Relaxed structures: Sc6Zn5Al

In Sc6Zn5Al, every Al atom was replaced by Si or In. Each began in the structure of Sc6Zn5Al, and the atoms and the lattice relaxed within its symmetry.

Sc6Zn5Al (Cmmm), relaxed in PBEsol (VASP):
{"group": "Cmmm", "cell": {"a": 4.675, "b": 14.055, "c": 6.637}, "sites": [["Al", "2c", 0, 0.5, 0.5], ["Sc", "4k", 0, 0, 0.2445], ["Sc", "8n", 0, 0.3314, 0.2482], ["Zn", "2b", 0, 0.5, 0], ["Zn", "4i", 0, 0.1653, 0], ["Zn", "4j", 0, 0.163, 0.5]]}

Sc6Zn5Al (Cmmm), relaxed in N12 (VASP):
{"group": "Cmmm", "cell": {"a": 4.701, "b": 14.119, "c": 6.66}, "sites": [["Al", "2c", 0, 0.5, 0.5], ["Sc", "4k", 0, 0, 0.245], ["Sc", "8n", 0, 0.3314, 0.2477], ["Zn", "2b", 0, 0.5, 0], ["Zn", "4i", 0, 0.1653, 0], ["Zn", "4j", 0, 0.1654, 0.5]]}

Sc6Zn5Al (Cmmm), relaxed in LDA (SIESTA):
{"group": "Cmmm", "cell": {"a": 4.603, "b": 13.846, "c": 6.536}, "sites": [["Al", "2c", 0, 0.5, 0.5], ["Sc", "4k", 0, 0, 0.2428], ["Sc", "8n", 0, 0.3304, 0.2478], ["Zn", "2b", 0, 0.5, 0], ["Zn", "4i", 0, 0.1639, 0], ["Zn", "4j", 0, 0.1608, 0.5]]}

Sc6Zn5Si (Cmmm), relaxed in N12 (VASP):
{"group": "Cmmm", "cell": {"a": 4.648, "b": 14.004, "c": 6.558}, "sites": [["Sc", "4k", 0, 0, 0.259], ["Sc", "8n", 0, 0.3372, 0.2522], ["Si", "2c", 0, 0.5, 0.5], ["Zn", "2b", 0, 0.5, 0], ["Zn", "4i", 0, 0.1674, 0], ["Zn", "4j", 0, 0.1769, 0.5]]}

Sc6Zn5Si (Cmmm), relaxed in LDA (SIESTA):
{"group": "Cmmm", "cell": {"a": 4.579, "b": 13.76, "c": 6.472}, "sites": [["Sc", "4k", 0, 0, 0.2537], ["Sc", "8n", 0, 0.3346, 0.249], ["Si", "2c", 0, 0.5, 0.5], ["Zn", "2b", 0, 0.5, 0], ["Zn", "4i", 0, 0.1659, 0], ["Zn", "4j", 0, 0.175, 0.5]]}

Sc6Zn5In (Cmmm), relaxed in PBEsol (VASP):
{"group": "Cmmm", "cell": {"a": 4.719, "b": 14.171, "c": 6.696}, "sites": [["In", "2c", 0, 0.5, 0.5], ["Sc", "4k", 0, 0, 0.2377], ["Sc", "8n", 0, 0.3286, 0.2435], ["Zn", "2b", 0, 0.5, 0], ["Zn", "4i", 0, 0.1649, 0], ["Zn", "4j", 0, 0.1664, 0.5]]}

Sc6Zn5In (Cmmm), relaxed in N12 (VASP):
{"group": "Cmmm", "cell": {"a": 4.738, "b": 14.23, "c": 6.709}, "sites": [["In", "2c", 0, 0.5, 0.5], ["Sc", "4k", 0, 0, 0.2375], ["Sc", "8n", 0, 0.3285, 0.2439], ["Zn", "2b", 0, 0.5, 0], ["Zn", "4i", 0, 0.1652, 0], ["Zn", "4j", 0, 0.1664, 0.5]]}

Sc6Zn5In (Cmmm), relaxed in LDA (SIESTA):
{"group": "Cmmm", "cell": {"a": 4.644, "b": 13.946, "c": 6.592}, "sites": [["In", "2c", 0, 0.5, 0.5], ["Sc", "4k", 0, 0, 0.2366], ["Sc", "8n", 0, 0.3276, 0.2428], ["Zn", "2b", 0, 0.5, 0], ["Zn", "4i", 0, 0.1633, 0], ["Zn", "4j", 0, 0.1641, 0.5]]}

Sc6Zn5In (Cmmm), held on the lattice of Sc6Zn5Al, relaxed in r2SCAN (VASP):
{"group": "Cmmm", "cell": {"a": 4.717, "b": 14.179, "c": 6.704}, "sites": [["In", "2c", 0, 0.5, 0.5], ["Sc", "4k", 0, 0, 0.2378], ["Sc", "8n", 0, 0.3285, 0.2435], ["Zn", "2b", 0, 0.5, 0], ["Zn", "4i", 0, 0.1647, 0], ["Zn", "4j", 0, 0.1666, 0.5]]}

Sc6Zn5In (Cmmm), held on the lattice of Sc6Zn5Al, relaxed in PBEsol (VASP):
{"group": "Cmmm", "cell": {"a": 4.675, "b": 14.055, "c": 6.637}, "sites": [["In", "2c", 0, 0.5, 0.5], ["Sc", "4k", 0, 0, 0.2377], ["Sc", "8n", 0, 0.3286, 0.2435], ["Zn", "2b", 0, 0.5, 0], ["Zn", "4i", 0, 0.1648, 0], ["Zn", "4j", 0, 0.1661, 0.5]]}

Sc6Zn5In (Cmmm), held on the lattice of Sc6Zn5Al, relaxed in N12 (VASP):
{"group": "Cmmm", "cell": {"a": 4.701, "b": 14.119, "c": 6.66}, "sites": [["In", "2c", 0, 0.5, 0.5], ["Sc", "4k", 0, 0, 0.2375], ["Sc", "8n", 0, 0.3285, 0.2439], ["Zn", "2b", 0, 0.5, 0], ["Zn", "4i", 0, 0.165, 0], ["Zn", "4j", 0, 0.1661, 0.5]]}

Sc6Zn5In (Cmmm), held on the lattice of Sc6Zn5Al, relaxed in LDA (SIESTA):
{"group": "Cmmm", "cell": {"a": 4.603, "b": 13.847, "c": 6.536}, "sites": [["In", "2c", 0, 0.5, 0.5], ["Sc", "4k", 0, 0, 0.2367], ["Sc", "8n", 0, 0.3275, 0.2427], ["Zn", "2b", 0, 0.5, 0], ["Zn", "4i", 0, 0.1629, 0], ["Zn", "4j", 0, 0.164, 0.5]]}
